Relaxed structures: MgY2Pd3Al4

One point defect at a time was put into MgY2Pd3Al4: Y-on-Mg antisite; Y vacancy; Pd vacancy (8-fold site). The perfect cell has 40 atoms. Its lattice was held, and the atoms relaxed.

MgY2Pd3Al4 (P-4m2), relaxed in PBEsol:
{"group": "P-4m2", "cell": {"a": 4.092, "c": 11.187}, "sites": [["Al", "1c", 0.5, 0.5, 0.5], ["Al", "1d", 0, 0, 0.5], ["Al", "2g", 0, 0.5, 0.1507], ["Mg", "1a", 0, 0, 0], ["Pd", "1b", 0.5, 0.5, 0], ["Pd", "2g", 0, 0.5, 0.3694], ["Y", "2g", 0, 0.5, 0.7372]]}

A neutral Y-on-Mg antisite in MgY2Pd3Al4 (P-4m2), 40-atom cell, relaxed in r2SCAN:
{"group": "I-4m2", "cell": {"a": 8.276, "c": 22.284}, "sites": [["Al", "2c", 0, 0.5, 0.25], ["Al", "2d", 0, 0.5, 0.75], ["Al", "4e", 0, 0, 0.2517], ["Al", "8h", 0.2481, 0.2519, 0.75], ["Al", "8i", 0, 0.2506, 0.5755], ["Al", "8i", 0, 0.2673, 0.0802], ["Mg", "2b", 0, 0, 0.5], ["Mg", "4f", 0, 0.5, 0.5013], ["Pd", "8g", 0.2465, 0.2465, 0.5], ["Pd", "8i", 0, 0.2484, 0.1882], ["Pd", "8i", 0, 0.2511, 0.6848], ["Y", "2a", 0, 0, 0], ["Y", "8i", 0, 0.2455, 0.3676], ["Y", "8i", 0, 0.249, 0.8662]]}

A neutral Y-on-Mg antisite in MgY2Pd3Al4 (P-4m2), 40-atom cell, relaxed in PBEsol:
{"group": "I-4m2", "cell": {"a": 8.185, "c": 22.374}, "sites": [["Al", "2c", 0, 0.5, 0.25], ["Al", "2d", 0, 0.5, 0.75], ["Al", "4e", 0, 0, 0.2515], ["Al", "8h", 0.2481, 0.2519, 0.75], ["Al", "8i", 0, 0.2503, 0.5756], ["Al", "8i", 0, 0.2677, 0.0796], ["Mg", "2b", 0, 0, 0.5], ["Mg", "4f", 0, 0.5, 0.5016], ["Pd", "8g", 0.247, 0.247, 0.5], ["Pd", "8i", 0, 0.2483, 0.1872], ["Pd", "8i", 0, 0.2513, 0.6841], ["Y", "2a", 0, 0, 0], ["Y", "8i", 0, 0.2455, 0.3672], ["Y", "8i", 0, 0.2485, 0.8663]]}

A neutral Y vacancy in MgY2Pd3Al4 (P-4m2), 40-atom cell, relaxed in r2SCAN:
39
Lattice="8.2758 0 0 0 8.2758 0 4.1379 -4.1379 11.1422" pbc="T T T"
Pd 2.057 2.069 0.038
Pd 6.219 2.069 0.038
Mg 4.138 4.178 0.085
Mg 4.138 8.236 0.085
Al 1.972 -0.183 1.72
Al 6.304 -0.183 1.72
Al 1.972 4.321 1.72
Al 6.304 4.321 1.72
Y 4.138 2.069 2.833
Y 8.276 2.069 2.901
Y 4.138 6.207 2.994
Pd 2.058 0.011 4.151
Pd 6.218 0.011 4.151
Pd 2.058 4.127 4.151
Pd 6.218 4.127 4.151
Al 4.138 0.01 5.546
Al 4.138 4.128 5.546
Al 8.276 -0.032 5.571
Al 2.067 2.069 5.559
Al 6.209 2.069 5.559
Al 8.276 4.17 5.571
Al 6.251 6.207 5.559
Al 10.301 6.207 5.559
Pd 4.138 -2.069 6.954
Pd 4.138 2.069 6.966
Pd 8.276 2.069 7.002
Pd 8.276 -2.069 7.088
Y 6.22 -0.013 8.213
Y 10.332 -0.013 8.213
Y 6.22 4.151 8.213
Y 10.332 4.151 8.213
Al 4.138 -2.069 9.408
Al 4.138 2.069 9.421
Al 8.276 2.069 9.459
Al 8.276 -2.069 9.564
Mg 4.138 -4.105 11.076
Mg 4.138 -0.033 11.076
Pd 6.208 2.069 11.06
Pd 10.344 2.069 11.06

A neutral Y vacancy in MgY2Pd3Al4 (P-4m2), 40-atom cell, relaxed in PBEsol:
39
Lattice="8.1845 0 0 0 8.1845 0 4.0923 -4.0923 11.1868" pbc="T T T"
Mg 4.092 -0.033 0.103
Pd 2.036 2.046 0.051
Pd 6.148 2.046 0.051
Mg 4.092 4.125 0.103
Al 1.927 -0.202 1.732
Al 6.258 -0.202 1.732
Al 1.927 4.294 1.732
Al 6.258 4.294 1.732
Y 4.092 2.046 2.863
Y 8.185 2.046 2.921
Y 4.092 6.138 3.022
Pd 2.031 0.01 4.15
Pd 6.154 0.01 4.15
Pd 2.031 4.082 4.15
Pd 6.154 4.082 4.15
Al 4.092 0.009 5.565
Al 8.185 -0.025 5.599
Al 6.145 2.046 5.581
Al 10.224 2.046 5.581
Al 4.092 4.083 5.565
Al 8.185 4.117 5.599
Al 6.181 6.138 5.581
Al 10.188 6.138 5.581
Pd 4.092 -2.046 6.996
Pd 4.092 2.046 7.006
Pd 8.185 -2.046 7.131
Pd 8.185 2.046 7.058
Y 6.15 -0.011 8.23
Y 10.219 -0.011 8.23
Y 6.15 4.103 8.23
Y 10.219 4.103 8.23
Al 4.092 -2.046 9.439
Al 4.092 2.046 9.448
Al 8.185 2.046 9.503
Al 8.185 -2.046 9.599
Mg 4.092 -4.056 11.105
Mg 4.092 -0.036 11.105
Pd 6.134 2.046 11.094
Pd 10.235 2.046 11.094

A neutral Pd vacancy (8-fold site) in MgY2Pd3Al4 (P-4m2), 40-atom cell, relaxed in r2SCAN:
{"group": "I-4m2", "cell": {"a": 8.276, "c": 22.284}, "sites": [["Al", "2c", 0, 0.5, 0.25], ["Al", "2d", 0, 0.5, 0.75], ["Al", "4e", 0, 0, 0.2512], ["Al", "8h", 0.2481, 0.2519, 0.25], ["Al", "8i", 0, 0.2526, 0.4267], ["Al", "8i", 0, 0.2846, 0.9196], ["Mg", "8g", 0.2409, 0.2409, 0], ["Pd", "2b", 0, 0, 0.5], ["Pd", "4f", 0, 0.5, 0.0026], ["Pd", "8i", 0, 0.2487, 0.8123], ["Pd", "8i", 0, 0.2529, 0.3159], ["Y", "8i", 0, 0.2355, 0.6331], ["Y", "8i", 0, 0.2489, 0.1328]]}

A neutral Pd vacancy (8-fold site) in MgY2Pd3Al4 (P-4m2), 40-atom cell, relaxed in PBEsol:
{"group": "I-4m2", "cell": {"a": 8.185, "c": 22.374}, "sites": [["Al", "2c", 0, 0.5, 0.25], ["Al", "2d", 0, 0.5, 0.75], ["Al", "4e", 0, 0, 0.2518], ["Al", "8h", 0.2472, 0.2528, 0.25], ["Al", "8i", 0, 0.252, 0.4275], ["Al", "8i", 0, 0.2849, 0.9189], ["Mg", "8g", 0.2366, 0.2366, 0], ["Pd", "2b", 0, 0, 0.5], ["Pd", "4f", 0, 0.5, 0.0021], ["Pd", "8i", 0, 0.2481, 0.8124], ["Pd", "8i", 0, 0.2538, 0.3172], ["Y", "8i", 0, 0.2351, 0.6335], ["Y", "8i", 0, 0.2486, 0.1329]]}
